Relaxed structures: NiAl

In NiAl, a fraction x of the Ni atoms was replaced by Cu. Every composition used one cell of 8 atoms with 4 of these sites, and the atoms and the lattice relaxed.

CuNiAl2 (P4/mmm), relaxed in PBE (VASP):
{"group": "P4/mmm", "cell": {"a": 4.143, "c": 2.951}, "sites": [["Al", "2e", 0, 0.5, 0.5], ["Cu", "1c", 0.5, 0.5, 0], ["Ni", "1a", 0, 0, 0]]}
